Relaxed structures: NbN

In NbN, a fraction x of the Nb atoms was replaced by Ta. Every composition used one cell of 8 atoms with 4 of these sites, and the atoms and the lattice relaxed.

NbN (I41md), relaxed in RPBE (VASP):
{"group": "I4_1md", "cell": {"a": 2.923, "c": 10.377}, "sites": [["N", "4a", 0, 0, 0.0821], ["Nb", "4a", 0, 0, 0.5005]]}

TaNb3N4 (C2), relaxed in PBE (our DFT code):
{"group": "C2", "cell": {"a": 4.119, "b": 10.325, "c": 4.119, "beta": 90.04}, "sites": [["N", "2a", 0, 0.9189, 0], ["N", "2b", 0, 0.4191, 0.5], ["N", "4c", 0.2486, 0.1668, 0.7485], ["Nb", "2a", 0, 0.5, 0], ["Nb", "4c", 0.2492, 0.7493, 0.7503], ["Ta", "2b", 0, 0.9995, 0.5]]}

TaNb3N4 (C2), relaxed in RPBE (VASP):
{"group": "C2", "cell": {"a": 4.137, "b": 10.368, "c": 4.137, "beta": 90.03}, "sites": [["N", "2a", 0, 0.9188, 0], ["N", "2b", 0, 0.419, 0.5], ["N", "4c", 0.2488, 0.1669, 0.7486], ["Nb", "2a", 0, 0.5, 0], ["Nb", "4c", 0.2492, 0.7492, 0.7503], ["Ta", "2b", 0, 0.9994, 0.5]]}

TaNbN2 (Pc), relaxed in PBE (our DFT code):
{"group": "Pc", "cell": {"a": 4.12, "b": 4.12, "c": 5.552, "beta": 111.78}, "sites": [["N", "2a", 0.4166, 0.1236, 0.836], ["N", "2a", 0.9191, 0.3735, 0.3356], ["Nb", "2a", 0.5006, 0.3752, 0.4996], ["Ta", "2a", 0.9984, 0.1252, 0.9984]]}

TaNbN2 (Pc), relaxed in RPBE (VASP):
{"group": "Pc", "cell": {"a": 4.139, "b": 4.139, "c": 5.577, "beta": 111.78}, "sites": [["N", "2a", 0.4168, 0.1237, 0.836], ["N", "2a", 0.919, 0.3737, 0.3356], ["Nb", "2a", 0.5006, 0.3752, 0.4995], ["Ta", "2a", 0.9984, 0.1252, 0.9983]]}

Ta3NbN4 (C2), relaxed in RPBE (VASP):
{"group": "C2", "cell": {"a": 4.142, "b": 10.35, "c": 4.142, "beta": 90.02}, "sites": [["N", "2a", 0, 0.0831, 0], ["N", "2b", 0, 0.5829, 0.5], ["N", "4c", 0.2488, 0.8311, 0.2512], ["Nb", "2a", 0, 0.5005, 0], ["Ta", "2b", 0, 0.0011, 0.5], ["Ta", "4c", 0.2492, 0.2503, 0.2499]]}

TaN (I41md), relaxed in PBE (our DFT code):
{"group": "I4_1md", "cell": {"a": 2.915, "c": 10.289}, "sites": [["N", "4a", 0, 0, 0.0821], ["Ta", "4a", 0, 0, 0.5006]]}

TaN (I41md), relaxed in RPBE (VASP):
{"group": "I4_1md", "cell": {"a": 2.93, "c": 10.341}, "sites": [["N", "4a", 0, 0, 0.082], ["Ta", "4a", 0, 0, 0.5006]]}
